Relaxed structures from a DFT study of Ta on Hf's site in HfO2 (Pca21)

They can include metastable forms and reference structures, such as a clean host or a free molecule. Learned potentials proposed many of the starting structures, and made any amorphous part.

A periodic cell (Hf31O64Ta, charge -5), relaxed in HSE06:
96
Lattice="10.4923 0 0 5.2462 -10.0601 0 5.2462 0 -10.1175" pbc="T T T"
Hf 10.631 -3.83 -10.112
Hf 13.064 -6.457 -9.861
Hf 18.946 -6.476 -9.94
Ta 10.893 -8.384 -9.735
O 14.488 -9.88 -8.89
O 19.675 -9.772 -8.884
O 17.16 -5.24 -8.91
O 11.842 -0.197 -8.873
O 11.932 -5.051 -8.839
O 9.281 -4.797 -8.824
O 14.532 -4.818 -8.815
O 6.558 -0.232 -8.846
O 16.374 -7.935 -8.256
O 5.94 -2.865 -8.267
O 11.217 -2.806 -8.306
O 8.557 -2.163 -8.321
O 13.836 -2.12 -8.297
O 13.797 -7.065 -8.004
O 8.386 -7.041 -7.881
Hf 12.903 -8.855 -7.603
Hf 18.178 -8.917 -7.58
O 10.935 -8.236 -7.637
Hf 10.363 -6.271 -7.603
Hf 15.63 -6.154 -7.6
Hf 7.699 -3.88 -7.638
Hf 12.994 -3.825 -7.587
Hf 10.288 -1.168 -7.617
Hf 5.075 -1.088 -7.636
O 14.362 -9.875 -6.361
O 11.74 -0.224 -6.372
O 9.096 -9.876 -6.323
O 6.508 -5.213 -6.333
O 11.786 -5.231 -6.348
O 9.139 -4.8 -6.327
O 14.407 -4.771 -6.309
O 6.517 -0.273 -6.285
O 7.207 -2.882 -5.768
O 12.43 -2.865 -5.772
O 4.563 -2.156 -5.772
O 9.819 -2.164 -5.786
O 7.212 -7.965 -5.728
O 15.124 -7.137 -5.75
O 12.512 -7.935 -5.629
O 9.874 -7.108 -5.595
Hf 10.725 -8.862 -5.092
Hf 15.904 -8.901 -5.13
Hf 8.084 -6.222 -5.103
Hf 13.34 -6.178 -5.088
Hf 10.685 -3.88 -5.056
Hf 5.459 -3.828 -5.057
Hf 13.311 -1.189 -5.052
Hf 8.065 -1.174 -5.046
O 11.888 -0.21 -3.857
O 9.314 -9.886 -3.835
O 14.558 -9.872 -3.831
O 6.707 -5.206 -3.813
O 11.942 -5.202 -3.836
O 9.295 -4.847 -3.792
O 14.568 -4.825 -3.779
O 6.7 -0.153 -3.769
O 5.93 -7.889 -3.431
O 8.552 -7.21 -3.289
O 13.799 -7.161 -3.312
O 11.198 -2.853 -3.258
O 5.948 -2.816 -3.272
O 8.581 -2.218 -3.283
O 11.168 -7.898 -3.151
O 3.309 -2.175 -3.24
Hf 7.621 -8.883 -2.6
Hf 5.124 -6.25 -2.566
Hf 12.974 -8.815 -2.489
Hf 10.23 -6.209 -2.475
Hf 7.706 -3.88 -2.483
Hf 12.924 -3.901 -2.469
Hf 10.311 -1.158 -2.482
Hf 5.067 -1.149 -2.532
O 11.56 -5.115 -1.375
O 8.889 -0.027 -1.414
O 9.034 -9.823 -1.302
O 6.333 -5.108 -1.3
O 9.005 -4.85 -1.251
O 1.241 -0.203 -1.321
O 6.363 -0.146 -1.257
O 3.8 -4.949 -1.218
O 6.986 -7.682 -1.125
O 4.483 -7.506 -1.088
O 1.914 -2.852 -0.699
O 7.121 -2.796 -0.74
O 4.492 -2.156 -0.746
O 9.783 -2.199 -0.692
O 12.426 -7.903 -0.608
O 9.701 -7.211 -0.64
Hf 10.621 -8.873 0
Hf 10.63 -3.913 -0.002
Hf 2.701 -1.085 -0.04
Hf 8.02 -1.137 -0.002

A periodic cell (Hf31O64Ta, charge -3, net moment 2 μB), relaxed in HSE06:
96
Lattice="10.4923 0 0 5.2462 -10.0601 0 5.2462 0 -10.1175" pbc="T T T"
Hf 18.569 -6.232 -10.112
Hf 15.889 -3.886 -10.112
Hf 10.637 -3.819 -10.109
Hf 13.182 -6.421 -9.956
Ta 11.143 -8.656 -9.87
O 14.554 -9.908 -8.89
O 19.796 -9.849 -8.908
O 9.267 -4.82 -8.85
O 11.907 -0.191 -8.886
O 11.875 -5.226 -8.8
O 17.151 -5.23 -8.846
O 14.517 -4.844 -8.83
O 6.617 -0.301 -8.807
O 16.429 -7.906 -8.302
O 8.548 -7.153 -8.265
O 5.933 -2.896 -8.281
O 11.222 -2.869 -8.298
O 8.584 -2.18 -8.325
O 13.828 -2.171 -8.287
O 13.821 -7.1 -8.078
O 11.03 -8.049 -7.816
Hf 18.242 -8.902 -7.651
Hf 12.926 -8.857 -7.615
Hf 15.605 -6.184 -7.564
Hf 12.971 -3.882 -7.58
Hf 7.697 -3.842 -7.596
Hf 10.328 -1.188 -7.615
Hf 5.073 -1.148 -7.615
Hf 10.315 -6.19 -7.548
O 9.112 -9.869 -6.356
O 14.376 -9.894 -6.382
O 11.765 -0.227 -6.387
O 6.484 -5.222 -6.292
O 11.739 -5.235 -6.286
O 9.098 -4.835 -6.323
O 14.366 -4.812 -6.283
O 6.501 -0.227 -6.305
O 7.216 -7.917 -5.829
O 15.089 -7.18 -5.755
O 7.191 -2.874 -5.772
O 12.432 -2.881 -5.768
O 4.57 -2.175 -5.76
O 9.816 -2.183 -5.797
O 9.815 -7.138 -5.688
O 12.501 -7.929 -5.617
Hf 15.925 -8.916 -5.157
Hf 10.708 -8.86 -5.099
Hf 8.061 -1.169 -5.077
Hf 13.318 -1.189 -5.096
Hf 8.048 -6.219 -5.046
Hf 13.354 -6.207 -5.001
Hf 5.442 -3.864 -5.009
Hf 10.685 -3.861 -5.026
O 9.292 -9.885 -3.854
O 14.541 -9.871 -3.864
O 11.888 -0.231 -3.863
O 6.724 -5.21 -3.751
O 11.94 -5.218 -3.764
O 9.313 -4.861 -3.787
O 6.663 -0.201 -3.799
O 14.598 -4.882 -3.743
O 5.942 -7.904 -3.443
O 8.601 -7.232 -3.297
O 3.324 -2.18 -3.267
O 8.588 -2.204 -3.292
O 11.166 -7.906 -3.211
O 13.846 -7.196 -3.177
O 11.195 -2.866 -3.232
O 5.959 -2.841 -3.239
Hf 7.657 -8.911 -2.636
Hf 5.072 -1.158 -2.551
Hf 12.936 -8.892 -2.543
Hf 10.285 -6.212 -2.494
Hf 7.719 -3.86 -2.467
Hf 12.957 -3.856 -2.491
Hf 10.301 -1.143 -2.513
Hf 5.174 -6.328 -2.412
O 14.182 -10.023 -1.412
O 9.057 -9.821 -1.326
O 9.083 -4.858 -1.259
O 6.393 -0.174 -1.276
O 1.212 -0.145 -1.304
O 6.982 -7.61 -1.207
O 11.699 -5.239 -1.248
O 6.403 -5.107 -1.231
O 3.817 -4.844 -1.239
O 12.403 -7.904 -0.708
O 4.547 -7.212 -0.655
O 9.73 -7.219 -0.66
O 1.906 -2.845 -0.714
O 7.155 -2.811 -0.707
O 9.796 -2.198 -0.72
O 4.513 -2.145 -0.746
Hf 10.651 -8.896 -0.014
Hf 2.756 -1.08 -0.03
Hf 8.072 -1.139 -0.009

A periodic cell (Hf31O64Ta, charge +1), relaxed in DD-RSH-CAM:
96
Lattice="10.4923 0 0 5.2462 -10.0601 0 5.2462 0 -10.1175" pbc="T T T"
Hf 15.915 -8.886 -10.097
Hf 13.289 -6.204 -10.093
Hf 18.506 -6.209 -10.078
Hf 10.67 -3.862 -10.098
Hf 15.903 -3.848 -10.106
Hf 8.058 -1.197 -10.087
Hf 13.29 -1.179 -10.108
O 19.857 -9.84 -8.894
O 6.664 -0.146 -8.882
O 14.552 -9.89 -8.842
O 11.91 -5.211 -8.839
O 17.156 -5.201 -8.849
O 9.292 -4.856 -8.845
O 14.529 -4.853 -8.848
O 11.944 -0.16 -8.839
O 11.168 -7.908 -8.41
O 16.449 -7.87 -8.318
O 8.572 -7.194 -8.296
O 13.819 -7.208 -8.309
O 5.97 -2.843 -8.322
O 11.213 -2.845 -8.321
O 8.588 -2.174 -8.309
O 13.836 -2.151 -8.318
Hf 12.96 -8.89 -7.58
Hf 18.187 -8.861 -7.554
Hf 10.323 -6.205 -7.573
Hf 15.565 -6.203 -7.564
Hf 7.703 -3.852 -7.567
Hf 12.948 -3.842 -7.572
Hf 5.089 -1.178 -7.576
Hf 10.34 -1.177 -7.56
O 9.074 -9.886 -6.338
O 14.317 -9.878 -6.316
O 6.451 -5.204 -6.317
O 11.697 -5.201 -6.319
O 9.08 -4.857 -6.321
O 14.316 -4.851 -6.315
O 6.457 -0.174 -6.334
O 11.694 -0.169 -6.301
O 7.145 -7.878 -5.775
O 12.381 -7.865 -5.826
O 9.77 -7.217 -5.795
O 15.018 -7.21 -5.779
O 7.154 -2.852 -5.783
O 12.397 -2.844 -5.792
O 4.534 -2.174 -5.793
O 9.777 -2.176 -5.78
Hf 10.661 -8.887 -5.051
Hf 15.901 -8.88 -5.029
Hf 8.038 -6.204 -5.045
Hf 13.279 -6.207 -5.046
Hf 10.663 -3.853 -5.043
Hf 5.411 -3.848 -5.044
Hf 8.036 -1.178 -5.045
Hf 13.285 -1.178 -5.046
O 9.282 -9.878 -3.791
O 14.528 -9.888 -3.779
O 6.655 -5.216 -3.783
O 11.912 -5.208 -3.786
O 9.284 -4.856 -3.788
O 14.535 -4.855 -3.786
O 6.659 -0.176 -3.796
O 11.915 -0.185 -3.761
O 11.217 -7.876 -3.267
O 5.967 -2.856 -3.252
O 11.214 -2.854 -3.254
O 3.346 -2.188 -3.263
O 5.968 -7.885 -3.241
O 8.579 -7.211 -3.248
O 13.843 -7.214 -3.246
O 8.586 -2.176 -3.246
Hf 7.708 -8.882 -2.517
Hf 12.943 -8.881 -2.518
Hf 5.091 -6.2 -2.538
Hf 10.324 -6.206 -2.513
Hf 7.703 -3.856 -2.512
Hf 12.953 -3.86 -2.513
Hf 5.077 -1.184 -2.52
Hf 10.318 -1.187 -2.521
O 9.058 -9.904 -1.259
O 6.455 -5.235 -1.251
O 11.693 -5.205 -1.253
O 3.832 -4.918 -1.253
O 9.076 -4.856 -1.255
O 6.461 -0.182 -1.259
O 14.359 -9.836 -1.228
O 1.141 -0.119 -1.221
O 7.117 -7.928 -0.664
O 12.402 -7.872 -0.731
O 4.579 -7.315 -0.673
O 9.754 -7.231 -0.734
O 7.161 -2.858 -0.72
O 1.905 -2.839 -0.739
O 4.53 -2.201 -0.734
O 9.775 -2.172 -0.733
Ta 5.429 -8.892 0

A periodic cell (Hf31O64Ta, net moment 1 μB), relaxed in DD-RSH-CAM:
96
Lattice="10.4923 0 0 5.2462 -10.0601 0 5.2462 0 -10.1175" pbc="T T T"
Ta 10.69 -8.898 -10.101
Hf 15.909 -8.889 -10.107
Hf 13.28 -6.211 -10.094
Hf 18.534 -6.22 -10.092
Hf 10.666 -3.857 -10.099
Hf 15.91 -3.857 -10.103
Hf 8.043 -1.182 -10.109
Hf 13.296 -1.167 -10.111
O 14.53 -9.883 -8.85
O 19.782 -9.853 -8.871
O 6.651 -0.15 -8.87
O 11.916 -5.198 -8.842
O 17.158 -5.205 -8.844
O 9.292 -4.851 -8.841
O 14.533 -4.853 -8.846
O 11.911 -0.177 -8.849
O 11.211 -7.865 -8.357
O 16.45 -7.879 -8.319
O 8.575 -7.198 -8.293
O 13.833 -7.206 -8.308
O 5.961 -2.841 -8.316
O 11.207 -2.846 -8.314
O 8.578 -2.173 -8.309
O 13.831 -2.165 -8.317
Hf 12.945 -8.878 -7.579
Hf 18.189 -8.879 -7.576
Hf 10.324 -6.209 -7.572
Hf 15.572 -6.203 -7.573
Hf 7.701 -3.852 -7.57
Hf 12.947 -3.845 -7.572
Hf 5.075 -1.166 -7.584
Hf 10.323 -1.175 -7.574
O 9.072 -9.883 -6.327
O 14.317 -9.879 -6.321
O 6.448 -5.204 -6.313
O 11.695 -5.203 -6.316
O 9.071 -4.85 -6.31
O 14.318 -4.849 -6.314
O 6.451 -0.175 -6.328
O 11.696 -0.176 -6.315
O 7.152 -7.878 -5.789
O 12.393 -7.871 -5.801
O 9.777 -7.21 -5.782
O 15.02 -7.21 -5.788
O 7.154 -2.85 -5.781
O 12.399 -2.848 -5.784
O 4.532 -2.176 -5.791
O 9.78 -2.176 -5.783
Hf 10.66 -8.886 -5.046
Hf 15.908 -8.881 -5.044
Hf 8.036 -6.208 -5.038
Hf 13.285 -6.203 -5.046
Hf 10.66 -3.852 -5.039
Hf 5.415 -3.85 -5.039
Hf 8.041 -1.178 -5.046
Hf 13.287 -1.177 -5.044
O 9.286 -9.886 -3.793
O 14.534 -9.883 -3.79
O 6.666 -5.205 -3.78
O 11.914 -5.207 -3.787
O 9.29 -4.857 -3.781
O 14.54 -4.86 -3.781
O 6.666 -0.175 -3.794
O 11.908 -0.178 -3.781
O 5.972 -7.868 -3.273
O 11.21 -7.881 -3.26
O 13.833 -7.215 -3.258
O 5.964 -2.851 -3.252
O 3.341 -2.186 -3.258
O 8.589 -2.179 -3.252
O 8.583 -7.217 -3.249
O 11.211 -2.851 -3.247
Hf 7.688 -8.888 -2.506
Hf 12.953 -8.885 -2.515
Hf 5.075 -6.219 -2.507
Hf 10.323 -6.211 -2.51
Hf 7.704 -3.852 -2.511
Hf 12.949 -3.859 -2.509
Hf 5.08 -1.177 -2.519
Hf 10.327 -1.169 -2.507
O 9.086 -9.887 -1.264
O 14.338 -9.865 -1.26
O 11.696 -5.214 -1.257
O 3.833 -4.878 -1.252
O 9.071 -4.858 -1.253
O 6.461 -0.185 -1.263
O 6.453 -5.228 -1.249
O 1.231 -0.201 -1.241
O 7.151 -7.922 -0.696
O 12.393 -7.883 -0.727
O 4.52 -7.26 -0.699
O 9.766 -7.217 -0.725
O 1.918 -2.867 -0.718
O 7.157 -2.855 -0.722
O 4.53 -2.187 -0.731
O 9.778 -2.183 -0.729

A periodic cell (Hf31O64Ta, charge -1, net moment 2 μB), relaxed in DD-RSH-CAM:
96
Lattice="10.4923 0 0 5.2462 -10.0601 0 5.2462 0 -10.1175" pbc="T T T"
Ta 10.698 -8.917 -10.082
Hf 15.9 -8.887 -10.112
Hf 13.276 -6.208 -10.109
Hf 18.55 -6.223 -10.106
Hf 15.915 -3.865 -10.097
Hf 10.658 -3.845 -10.1
Hf 8.032 -1.163 -10.106
Hf 13.298 -1.165 -10.102
O 14.508 -9.879 -8.855
O 11.88 -0.194 -8.855
O 19.718 -9.87 -8.823
O 11.91 -5.205 -8.849
O 17.154 -5.218 -8.843
O 9.291 -4.853 -8.842
O 14.529 -4.856 -8.845
O 6.637 -0.24 -8.798
O 11.229 -7.87 -8.32
O 16.45 -7.889 -8.32
O 8.578 -7.197 -8.296
O 13.833 -7.216 -8.326
O 5.945 -2.869 -8.297
O 11.204 -2.853 -8.302
O 8.583 -2.19 -8.305
O 13.831 -2.188 -8.318
Hf 12.93 -8.887 -7.583
Hf 18.191 -8.897 -7.589
Hf 10.324 -6.212 -7.573
Hf 15.571 -6.211 -7.583
Hf 7.693 -3.861 -7.574
Hf 12.945 -3.855 -7.573
Hf 5.068 -1.162 -7.584
Hf 10.31 -1.173 -7.582
O 9.071 -9.881 -6.308
O 14.315 -9.885 -6.325
O 6.442 -5.21 -6.312
O 11.695 -5.204 -6.316
O 9.067 -4.853 -6.31
O 14.317 -4.854 -6.315
O 6.441 -0.173 -6.299
O 11.698 -0.185 -6.325
O 7.16 -7.878 -5.801
O 12.399 -7.876 -5.791
O 9.785 -7.21 -5.785
O 15.018 -7.213 -5.802
O 12.405 -2.851 -5.778
O 7.159 -2.849 -5.78
O 4.53 -2.181 -5.776
O 9.784 -2.177 -5.781
Hf 15.916 -8.88 -5.063
Hf 10.661 -8.883 -5.032
Hf 8.036 -6.213 -5.04
Hf 13.29 -6.209 -5.044
Hf 5.419 -3.853 -5.037
Hf 10.661 -3.854 -5.039
Hf 8.042 -1.172 -5.045
Hf 13.289 -1.172 -5.038
O 9.293 -9.891 -3.787
O 14.542 -9.872 -3.795
O 6.685 -5.187 -3.786
O 11.92 -5.204 -3.789
O 9.298 -4.854 -3.783
O 14.542 -4.858 -3.78
O 6.675 -0.173 -3.781
O 11.9 -0.166 -3.79
O 11.216 -7.878 -3.252
O 5.98 -7.842 -3.32
O 8.604 -7.22 -3.27
O 13.832 -7.216 -3.267
O 5.963 -2.839 -3.253
O 8.593 -2.179 -3.263
O 11.211 -2.844 -3.248
O 3.337 -2.179 -3.245
Hf 7.677 -8.872 -2.502
Hf 12.963 -8.888 -2.509
Hf 5.075 -6.227 -2.485
Hf 10.328 -6.208 -2.513
Hf 12.945 -3.855 -2.503
Hf 7.705 -3.843 -2.511
Hf 5.08 -1.164 -2.51
Hf 10.331 -1.156 -2.499
O 9.096 -9.862 -1.261
O 14.32 -9.909 -1.276
O 6.448 -5.187 -1.258
O 11.701 -5.216 -1.263
O 9.071 -4.855 -1.259
O 3.833 -4.833 -1.252
O 1.283 -0.251 -1.254
O 6.459 -0.178 -1.259
O 7.159 -7.84 -0.789
O 12.397 -7.892 -0.721
O 4.507 -7.189 -0.737
O 9.784 -7.201 -0.725
O 1.921 -2.877 -0.698
O 7.152 -2.842 -0.721
O 4.529 -2.168 -0.721
O 9.78 -2.198 -0.728

A periodic cell (Hf31O64Ta, charge -2, net moment 1 μB), relaxed in DD-RSH-CAM:
96
Lattice="10.4923 0 0 5.2462 -10.0601 0 5.2462 0 -10.1175" pbc="T T T"
Hf 18.539 -6.225 -10.09
Hf 15.877 -3.88 -10.099
Hf 10.637 -3.83 -10.097
Hf 13.308 -1.14 -10.115
Hf 13.194 -6.396 -9.999
Ta 11.057 -8.667 -9.936
O 14.547 -9.912 -8.884
O 19.792 -9.836 -8.907
O 11.907 -0.18 -8.875
O 11.868 -5.247 -8.81
O 17.145 -5.215 -8.841
O 9.265 -4.822 -8.833
O 14.512 -4.849 -8.83
O 6.611 -0.271 -8.81
O 16.435 -7.892 -8.318
O 8.545 -7.152 -8.266
O 5.942 -2.876 -8.297
O 11.222 -2.866 -8.307
O 8.585 -2.184 -8.33
O 13.832 -2.173 -8.299
O 13.824 -7.124 -8.147
O 11.051 -7.997 -7.976
Hf 12.928 -8.868 -7.635
Hf 18.232 -8.893 -7.63
Hf 15.587 -6.191 -7.558
Hf 12.961 -3.878 -7.575
Hf 7.685 -3.838 -7.578
Hf 10.33 -1.187 -7.598
Hf 5.069 -1.141 -7.615
Hf 10.294 -6.167 -7.525
O 9.097 -9.879 -6.352
O 14.351 -9.898 -6.379
O 11.743 -0.211 -6.366
O 6.459 -5.206 -6.29
O 11.71 -5.21 -6.286
O 9.073 -4.842 -6.307
O 14.337 -4.835 -6.284
O 6.479 -0.198 -6.312
O 7.19 -7.902 -5.831
O 15.055 -7.2 -5.774
O 7.172 -2.859 -5.777
O 12.415 -2.866 -5.78
O 4.55 -2.182 -5.775
O 9.797 -2.187 -5.804
O 12.458 -7.904 -5.682
O 9.792 -7.167 -5.728
Hf 10.694 -8.864 -5.08
Hf 15.911 -8.911 -5.136
Hf 8.052 -1.167 -5.07
Hf 13.311 -1.192 -5.082
Hf 8.035 -6.22 -5.04
Hf 13.334 -6.215 -4.997
Hf 5.425 -3.856 -5.008
Hf 10.676 -3.846 -5.013
O 14.542 -9.884 -3.856
O 9.294 -9.898 -3.841
O 11.943 -5.208 -3.764
O 9.313 -4.868 -3.781
O 6.666 -0.189 -3.798
O 11.898 -0.224 -3.823
O 6.714 -5.211 -3.744
O 14.599 -4.893 -3.744
O 5.947 -7.896 -3.439
O 8.612 -7.24 -3.312
O 5.971 -2.835 -3.251
O 3.339 -2.199 -3.274
O 8.608 -2.201 -3.289
O 11.183 -7.889 -3.234
O 13.857 -7.211 -3.18
O 11.208 -2.859 -3.233
Hf 7.675 -8.903 -2.625
Hf 12.933 -8.894 -2.534
Hf 10.29 -6.211 -2.494
Hf 7.716 -3.852 -2.467
Hf 12.96 -3.864 -2.489
Hf 5.072 -1.166 -2.54
Hf 10.302 -1.15 -2.501
Hf 5.177 -6.309 -2.428
O 14.19 -10.019 -1.402
O 9.042 -9.858 -1.311
O 9.06 -4.879 -1.253
O 6.389 -0.163 -1.272
O 6.958 -7.597 -1.215
O 11.679 -5.221 -1.242
O 6.396 -5.101 -1.233
O 3.804 -4.879 -1.233
O 1.223 -0.072 -1.239
O 12.395 -7.889 -0.718
O 9.712 -7.243 -0.692
O 1.898 -2.834 -0.726
O 7.147 -2.807 -0.715
O 4.504 -2.17 -0.749
O 9.789 -2.198 -0.728
O 4.569 -7.223 -0.606
Hf 10.648 -8.897 -0.002
Hf 2.77 -1.129 -0.008

A periodic cell (Hf31O64Ta, charge -3), relaxed in DD-RSH-CAM:
96
Lattice="10.4923 0 0 5.2462 -10.0601 0 5.2462 0 -10.1175" pbc="T T T"
Hf 15.873 -3.892 -10.113
Hf 10.654 -3.829 -10.101
Hf 13.065 -6.45 -9.858
Ta 10.794 -8.365 -9.618
O 14.507 -9.863 -8.896
O 19.769 -9.825 -8.899
O 9.27 -4.826 -8.871
O 11.892 -0.159 -8.897
O 6.61 -0.129 -8.899
O 17.167 -5.217 -8.835
O 11.932 -5.081 -8.777
O 14.542 -4.845 -8.811
O 8.644 -7.25 -8.389
O 16.434 -7.872 -8.314
O 5.955 -2.841 -8.3
O 11.216 -2.803 -8.32
O 8.563 -2.151 -8.317
O 13.842 -2.131 -8.312
O 13.799 -7.103 -8.026
Hf 12.896 -8.87 -7.559
Hf 18.205 -8.9 -7.637
Hf 10.392 -6.227 -7.594
Hf 7.713 -3.839 -7.588
Hf 13 -3.81 -7.557
Hf 10.304 -1.152 -7.617
Hf 5.102 -1.113 -7.638
O 10.931 -8.23 -7.524
Hf 15.601 -6.168 -7.549
O 9.086 -9.884 -6.357
O 14.376 -9.879 -6.359
O 11.734 -0.192 -6.391
O 6.479 -5.195 -6.3
O 11.756 -5.232 -6.294
O 9.094 -4.843 -6.346
O 14.366 -4.799 -6.289
O 6.53 -0.286 -6.311
O 7.195 -7.879 -5.849
O 7.19 -2.879 -5.763
O 12.408 -2.856 -5.769
O 4.55 -2.168 -5.802
O 9.801 -2.185 -5.811
O 15.091 -7.15 -5.727
O 12.515 -7.953 -5.584
O 9.788 -7.111 -5.629
Hf 15.916 -8.893 -5.118
Hf 10.688 -8.848 -5.139
Hf 8.065 -1.175 -5.057
Hf 13.308 -1.167 -5.084
Hf 8.043 -6.203 -5.033
Hf 13.32 -6.19 -5.026
Hf 10.668 -3.875 -5.04
Hf 5.436 -3.828 -5.03
O 9.289 -9.882 -3.853
O 11.894 -0.164 -3.895
O 14.542 -9.876 -3.85
O 6.679 -5.19 -3.759
O 11.922 -5.196 -3.777
O 9.292 -4.872 -3.799
O 14.559 -4.854 -3.775
O 6.661 -0.181 -3.804
O 5.943 -7.878 -3.37
O 3.325 -2.178 -3.28
O 8.582 -2.223 -3.289
O 11.139 -7.899 -3.211
O 8.525 -7.204 -3.211
O 13.813 -7.175 -3.221
O 11.192 -2.856 -3.248
O 5.948 -2.831 -3.248
Hf 7.623 -8.932 -2.56
Hf 5.071 -1.142 -2.553
Hf 12.922 -8.87 -2.547
Hf 5.099 -6.244 -2.506
Hf 10.241 -6.227 -2.467
Hf 7.718 -3.871 -2.469
Hf 12.932 -3.845 -2.509
Hf 10.304 -1.151 -2.493
O 14.179 -10.019 -1.407
O 1.36 -0.384 -1.417
O 9.076 -9.833 -1.298
O 11.69 -5.254 -1.25
O 3.821 -4.846 -1.272
O 9.119 -4.789 -1.279
O 6.395 -0.162 -1.282
O 6.409 -5.197 -1.216
O 6.923 -7.887 -0.919
O 4.456 -7.252 -0.805
O 12.356 -7.869 -0.731
O 1.923 -2.922 -0.683
O 7.142 -2.817 -0.735
O 4.506 -2.162 -0.75
O 9.791 -2.183 -0.705
O 9.643 -7.216 -0.632
Hf 10.634 -8.878 -0.022
Hf 13.298 -6.191 -0.02
Hf 2.743 -1.139 -0.049
Hf 8.053 -1.139 -0.024

A periodic cell (Hf31O64Ta, charge -4, net moment 1 μB), relaxed in DD-RSH-CAM:
96
Lattice="10.4923 0 0 5.2462 -10.0601 0 5.2462 0 -10.1175" pbc="T T T"
Hf 18.575 -6.228 -10.114
Hf 15.878 -3.891 -10.111
Hf 10.639 -3.807 -10.101
Hf 13.044 -6.471 -9.855
Ta 11.007 -8.492 -9.743
O 14.524 -9.91 -8.891
O 19.753 -9.828 -8.904
O 17.154 -5.214 -8.853
O 9.275 -4.832 -8.877
O 11.888 -0.164 -8.888
O 11.921 -5.081 -8.79
O 14.539 -4.835 -8.814
O 6.603 -0.261 -8.823
O 16.402 -7.893 -8.31
O 8.532 -7.157 -8.268
O 5.95 -2.872 -8.282
O 11.233 -2.811 -8.317
O 8.582 -2.183 -8.335
O 13.843 -2.145 -8.299
O 13.786 -7.082 -8.006
Hf 12.932 -8.879 -7.576
Hf 18.223 -8.898 -7.638
O 10.987 -8.232 -7.639
Hf 10.393 -6.279 -7.636
Hf 15.598 -6.17 -7.563
Hf 7.717 -3.853 -7.595
Hf 13.003 -3.838 -7.563
Hf 10.319 -1.178 -7.613
Hf 5.09 -1.124 -7.623
O 9.097 -9.891 -6.355
O 14.382 -9.906 -6.363
O 11.752 -0.216 -6.386
O 6.49 -5.216 -6.309
O 11.762 -5.247 -6.309
O 9.114 -4.841 -6.349
O 14.383 -4.805 -6.283
O 6.525 -0.279 -6.283
O 7.207 -7.909 -5.837
O 15.097 -7.174 -5.757
O 7.202 -2.887 -5.769
O 12.422 -2.871 -5.77
O 4.561 -2.182 -5.778
O 9.811 -2.197 -5.809
O 9.811 -7.145 -5.686
O 12.516 -7.949 -5.601
Hf 10.712 -8.858 -5.126
Hf 15.924 -8.912 -5.146
Hf 8.071 -6.212 -5.07
Hf 10.683 -3.889 -5.053
Hf 8.069 -1.186 -5.05
Hf 13.321 -1.186 -5.082
Hf 13.348 -6.204 -5.028
Hf 5.452 -3.855 -5.017
O 9.314 -9.897 -3.855
O 14.569 -9.896 -3.854
O 11.91 -0.201 -3.869
O 6.735 -5.19 -3.774
O 11.949 -5.199 -3.784
O 9.326 -4.888 -3.812
O 14.598 -4.88 -3.759
O 6.688 -0.179 -3.782
O 5.947 -7.892 -3.454
O 8.578 -7.224 -3.287
O 5.963 -2.822 -3.26
O 3.331 -2.186 -3.273
O 8.6 -2.226 -3.289
O 11.159 -7.89 -3.221
O 13.832 -7.196 -3.242
O 11.2 -2.862 -3.247
Hf 7.636 -8.898 -2.607
Hf 12.929 -8.859 -2.526
Hf 10.257 -6.22 -2.47
Hf 7.721 -3.866 -2.467
Hf 12.953 -3.861 -2.503
Hf 5.076 -1.153 -2.546
Hf 10.313 -1.156 -2.486
Hf 5.154 -6.325 -2.444
O 14.143 -10.057 -1.425
O 9.03 -9.833 -1.313
O 11.703 -5.242 -1.255
O 3.817 -4.866 -1.252
O 9.13 -4.783 -1.292
O 1.24 -0.181 -1.326
O 6.357 -0.144 -1.27
O 6.898 -7.631 -1.179
O 6.38 -5.107 -1.24
O 4.406 -7.331 -0.842
O 4.495 -2.151 -0.756
O 12.336 -7.873 -0.717
O 9.646 -7.223 -0.67
O 1.901 -2.859 -0.724
O 7.141 -2.793 -0.739
O 9.799 -2.175 -0.689
Hf 10.61 -8.872 -0.013
Hf 2.721 -1.101 -0.035
Hf 8.048 -1.136 -0.003
